Relaxed structures: InSnBi

Films of InSnBi with (100) faces were cut to different thicknesses. Each has the bulk's composition, and bare surfaces. The in-plane lattice was held at the bulk's, and all atoms relaxed.

The (100) surface of InSnBi (I4mm), 3.6 Å film, relaxed in r2SCAN:
6
Lattice="3.6742 0 0 0 12.6956 0 0 0 14.7902" pbc="T T F"
Bi 1.837 2.536 6.13
Sn 1.837 10.264 6.637
In 0 0.097 7.034
In 1.837 6.445 7.757
Sn 0 3.916 8.153
Bi 0 8.884 8.66

The (100) surface of InSnBi (I4mm), 3.6 Å film, relaxed in PBEsol:
6
Lattice="3.5808 0 0 0 12.9052 0 0 0 14.7902" pbc="T T F"
Bi 1.79 2.6 6.303
Sn 1.79 10.454 6.408
In 0 0.056 6.918
In 1.79 6.509 7.872
Sn 0 4.002 8.383
Bi 0 9.053 8.487

The (100) surface of InSnBi (I4mm), 5.4 Å film, relaxed in r2SCAN:
9
Lattice="3.6742 0 0 0 12.6956 0 0 0 16.5803" pbc="T T F"
In 1.837 6.383 6.477
Sn 1.837 10.649 6.725
Bi 1.837 2.208 6.778
Sn 0 4.364 8.29
Bi 0 8.56 8.29
In 0 12.678 8.29
Bi 1.837 2.208 9.802
Sn 1.837 10.649 9.855
In 1.837 6.383 10.103

The (100) surface of InSnBi (I4mm), 5.4 Å film, relaxed in PBEsol:
9
Lattice="3.5808 0 0 0 12.9052 0 0 0 16.5803" pbc="T T F"
In 1.79 6.496 6.512
Sn 1.79 10.841 6.719
Bi 1.79 2.231 6.782
Sn 0 4.41 8.29
Bi 0 8.707 8.29
In 0 12.891 8.29
Bi 1.79 2.231 9.798
Sn 1.79 10.841 9.861
In 1.79 6.496 10.069

The (100) surface of InSnBi (I4mm), 7.2 Å film, relaxed in r2SCAN:
12
Lattice="3.6742 0 0 0 12.6956 0 0 0 18.3705" pbc="T T F"
In 1.837 6.127 6.055
Bi 1.837 2.857 6.471
In 0 0.125 6.993
Sn 1.837 10.1 7.409
Sn 0 4.889 8.269
Bi 0 8.044 8.978
Bi 1.837 1.697 9.392
Sn 1.837 11.236 10.101
Sn 0 3.752 10.961
In 1.837 6.473 11.378
Bi 0 9.205 11.9
In 0 12.475 12.315

The (100) surface of InSnBi (I4mm), 7.2 Å film, relaxed in PBEsol:
12
Lattice="3.5808 0 0 0 12.9052 0 0 0 18.3705" pbc="T T F"
In 1.79 6.174 6.33
Bi 1.79 2.867 6.794
Sn 1.79 10.363 7.064
In 0 0.141 7.24
Sn 0 4.907 8.561
Bi 0 8.221 8.655
Bi 1.79 1.769 9.716
Sn 1.79 11.36 9.809
In 1.79 6.594 11.13
Sn 0 3.91 11.306
Bi 0 9.32 11.576
In 0 12.626 12.04

The (100) surface of InSnBi (I4mm), 9.0 Å film, relaxed in r2SCAN:
15
Lattice="3.6742 0 0 0 12.6956 0 0 0 20.1606" pbc="T T F"
In 1.837 6.42 6.232
Sn 1.837 10.854 6.662
Bi 1.837 2.043 6.816
Bi 0 8.592 7.813
Sn 0 4.367 7.86
In 0 12.637 8.544
Bi 1.837 2.586 10.08
In 1.837 6.328 10.08
Sn 1.837 10.184 10.08
In 0 12.637 11.617
Sn 0 4.367 12.3
Bi 0 8.592 12.347
Bi 1.837 2.043 13.344
Sn 1.837 10.854 13.498
In 1.837 6.42 13.929

The (100) surface of InSnBi (I4mm), 9.0 Å film, relaxed in PBEsol:
15
Lattice="3.5808 0 0 0 12.9052 0 0 0 20.1606" pbc="T T F"
In 1.79 6.572 6.44
Bi 1.79 2.093 6.787
Sn 1.79 10.91 6.802
Sn 0 4.429 7.975
Bi 0 8.637 8.197
In 0 0.038 8.458
Bi 1.79 2.511 10.08
In 1.79 6.312 10.08
Sn 1.79 10.728 10.08
In 0 0.038 11.703
Bi 0 8.637 11.964
Sn 0 4.429 12.186
Bi 1.79 2.093 13.374
Sn 1.79 10.91 13.358
In 1.79 6.572 13.72
